Tetragonal ZrFeZn5 from first principles

This crystal was derived from ZrCoZn5 (P4/mmm) by replacing Co by Fe.

Method
VASP relaxed the cell in r2SCAN, with PBE PAW potentials (Fe, Zn, Zr_sv), a 450 eV cutoff, Gaussian smearing of 0.1 eV. That geometry also served for PBEsol+SOC (VASP). A copy was also relaxed with PBEsol (VASP).

Computing times, on virtual CPUs of a shared Intel Xeon server
Method | k-points | One run
r2SCAN (VASP) | 10×10×7 | not given
PBEsol (VASP) | 10×10×7 | not given
PBEsol+SOC (VASP) | 10×10×7 | not given
TM (VASP) | 10×10×7 | not given
PBEsol+DMFT (w2dynamics) | 10×10×6 | 6.3 min on 8 CPUs
One run is the wall time to compute the 7-atom cell from scratch, at fixed geometry with those k-points, plus any analysis of its bands, orbitals and charges, which differs between methods. DMFT's k-points and times are for primitive cells, which can have fewer atoms, and one run covers its bands and all the iterations of its loop.

r2SCAN tends to overstate a metal's moments. The density of states is a broadened average over interpolated bands, and can be 20% or more from the value at the Fermi level itself. Bulk ZrFeZn5 was computed with parallel spins. At its relaxed geometry under PBEsol, one antiparallel start ends about 75 meV per magnetic atom higher, and no other order was tried. That test may not hold for r2SCAN, which finds much larger moments.

Structure
The crystal is tetragonal (P4/mmm). Its primitive cell in fractional coordinates:
a, b, c = 4.206, 4.206, 6.388 Å; α, β, γ = 90°, 90°, 90°
Fe 0 0 0.5
Zn 0.5 0.5 0
Zn 0 0.5 0.2922
Zn 0 0.5 0.7078
Zn 0.5 0 0.2922
Zn 0.5 0 0.7078
Zr 0 0 0

Stability
At 0 K, the machine-learned potential PET-OMat-S finds it unstable, with imaginary vibration in a supercell of 56 atoms (down to 46i cm⁻¹).

Properties
Property | r2SCAN | PBEsol | PBEsol+SOC
Formation energy (eV/atom) | −0.078 | −0.062 | n/a
Spin moment per atom (μB) | 0.34 | 0.29 | 0.30
Volume per atom (Å³) | 16.14 | 15.63 | n/a
Density of states at E_F (states/eV per atom) | 0.54 | 0.69 | 0.69

It has no band gap in r2SCAN, and the states at the Fermi level are mainly Fe d, Zr d and Zn p. Dynamical mean-field theory (PBEsol+DMFT in w2dynamics; U = 6.6 eV and J = 0.82 eV on Fe d) describes the paramagnet at 600 K. Such results depend on U and J. The paramagnet is a metal whose quasiparticles are damped, so its mass enhancement is rough. It has a mass enhancement of 3.4 and unscreened d moments of up to 1.7 μB.